Relaxed structures: NbNiAl2

In NbNiAl2, every Nb atom was replaced by Ti, Ta or W. Each began in the structure of NbNiAl2, and the atoms and the lattice relaxed within its symmetry.

NbNiAl2 (Fm-3m), unstable to distortion according to a learned potential, relaxed in LDA (our DFT code):
{"group": "Fm-3m", "cell": {"a": 6.043}, "sites": [["Al", "8c", 0.25, 0.25, 0.25], ["Nb", "4a", 0, 0, 0], ["Ni", "4b", 0, 0, 0.5]]}

NbNiAl2 (Fm-3m), unstable to distortion according to a learned potential, relaxed in r2SCAN (our DFT code):
{"group": "Fm-3m", "cell": {"a": 6.119}, "sites": [["Al", "8c", 0.25, 0.25, 0.25], ["Nb", "4a", 0, 0, 0], ["Ni", "4b", 0, 0, 0.5]]}

TiNiAl2 (Fm-3m), spin-polarized, relaxed in LDA (our DFT code) (doubtful):
{"group": "Fm-3m", "cell": {"a": 5.965}, "sites": [["Al", "8c", 0.25, 0.25, 0.25], ["Ni", "4b", 0, 0, 0.5], ["Ti", "4a", 0, 0, 0]]}

TiNiAl2 (Fm-3m), spin-polarized, relaxed in r2SCAN (our DFT code) (doubtful):
{"group": "Fm-3m", "cell": {"a": 6.064}, "sites": [["Al", "8c", 0.25, 0.25, 0.25], ["Ni", "4b", 0, 0, 0.5], ["Ti", "4a", 0, 0, 0]]}

TaNiAl2 (Fm-3m), unstable to distortion according to a learned potential, relaxed in LDA (our DFT code):
{"group": "Fm-3m", "cell": {"a": 6.054}, "sites": [["Al", "8c", 0.25, 0.25, 0.25], ["Ni", "4b", 0, 0, 0.5], ["Ta", "4a", 0, 0, 0]]}

TaNiAl2 (Fm-3m), unstable to distortion according to a learned potential, relaxed in r2SCAN (our DFT code):
{"group": "Fm-3m", "cell": {"a": 6.128}, "sites": [["Al", "8c", 0.25, 0.25, 0.25], ["Ni", "4b", 0, 0, 0.5], ["Ta", "4a", 0, 0, 0]]}

WNiAl2 (Fm-3m), held on the lattice of NbNiAl2, spin-polarized, relaxed in PBE (Quantum ESPRESSO):
{"group": "Fm-3m", "cell": {"a": 6.163}, "sites": [["Al", "8c", 0.25, 0.25, 0.25], ["Ni", "4b", 0, 0, 0.5], ["W", "4a", 0, 0, 0]]}

WNiAl2 (Fm-3m), held on the lattice of NbNiAl2, spin-polarized, relaxed in LDA (our DFT code):
{"group": "Fm-3m", "cell": {"a": 6.042}, "sites": [["Al", "8c", 0.25, 0.25, 0.25], ["Ni", "4b", 0, 0, 0.5], ["W", "4a", 0, 0, 0]]}

WNiAl2 (Fm-3m), held on the lattice of NbNiAl2, spin-polarized, relaxed in r2SCAN (our DFT code):
{"group": "Fm-3m", "cell": {"a": 6.119}, "sites": [["Al", "8c", 0.25, 0.25, 0.25], ["Ni", "4b", 0, 0, 0.5], ["W", "4a", 0, 0, 0]]}
